Relaxed structures: TiRuNi3Al3

In TiRuNi3Al3, every Al atom was replaced by Si, Co, Ga or In. Each began in the structure of TiRuNi3Al3, and the atoms and the lattice relaxed within its symmetry.

TiRuNi3Al3 (Amm2), relaxed in PBEsol (VASP):
{"group": "Amm2", "cell": {"a": 4.143, "b": 8.404, "c": 5.732}, "sites": [["Al", "2a", 0, 0, 0.9917], ["Al", "4e", 0.5, 0.2499, 0.0014], ["Ni", "2b", 0.5, 0, 0.7539], ["Ni", "4d", 0, 0.2457, 0.2493], ["Ru", "2b", 0.5, 0, 0.2515], ["Ti", "2a", 0, 0, 0.5015]]}

TiRuNi3Si3 (Amm2), unstable to distortion according to a learned potential, relaxed in r2SCAN (VASP):
{"group": "Amm2", "cell": {"a": 3.835, "b": 7.885, "c": 6.32}, "sites": [["Ni", "2b", 0.5, 0, 0.7949], ["Ni", "4d", 0, 0.2497, 0.7409], ["Ru", "2b", 0.5, 0, 0.2226], ["Si", "2a", 0, 0, 0.9842], ["Si", "4e", 0.5, 0.2357, 0.5085], ["Ti", "2a", 0, 0, 0.4995]]}

TiRuNi3Co3 (Amm2), spin-polarized, unstable to distortion according to a learned potential, relaxed in r2SCAN (VASP) (doubtful):
{"group": "Amm2", "cell": {"a": 4.207, "b": 8.443, "c": 5.344}, "sites": [["Co", "2a", 0, 0, 0.9825], ["Co", "4e", 0.5, 0.2493, 0.4981], ["Ni", "2b", 0.5, 0, 0.7585], ["Ni", "4d", 0, 0.2369, 0.2487], ["Ru", "2b", 0.5, 0, 0.2443], ["Ti", "2a", 0, 0, 0.5212]]}

TiRuNi3Ga3 (Amm2), relaxed in r2SCAN (VASP):
{"group": "Amm2", "cell": {"a": 4.181, "b": 8.511, "c": 5.711}, "sites": [["Ga", "2a", 0, 0, 0.9851], ["Ga", "4e", 0.5, 0.2439, 0.5062], ["Ni", "2b", 0.5, 0, 0.7587], ["Ni", "4d", 0, 0.2455, 0.2489], ["Ru", "2b", 0.5, 0, 0.2468], ["Ti", "2a", 0, 0, 0.4992]]}

TiRuNi3In3 (Amm2), relaxed in r2SCAN (VASP):
{"group": "Amm2", "cell": {"a": 4.356, "b": 9.014, "c": 6.149}, "sites": [["In", "2a", 0, 0, 0.9781], ["In", "4e", 0.5, 0.2481, 0.5083], ["Ni", "2b", 0.5, 0, 0.7407], ["Ni", "4d", 0, 0.2363, 0.2549], ["Ru", "2b", 0.5, 0, 0.2629], ["Ti", "2a", 0, 0, 0.4918]]}

TiRuNi3Co3 (Amm2), held on the lattice of TiRuNi3Al3, spin-polarized, relaxed in PBEsol (VASP):
{"group": "Amm2", "cell": {"a": 4.143, "b": 8.404, "c": 5.732}, "sites": [["Co", "2a", 0, 0, 0.9837], ["Co", "4e", 0.5, 0.2468, 0.9979], ["Ni", "2b", 0.5, 0, 0.7545], ["Ni", "4d", 0, 0.2323, 0.2486], ["Ru", "2b", 0.5, 0, 0.2437], ["Ti", "2a", 0, 0, 0.5251]]}
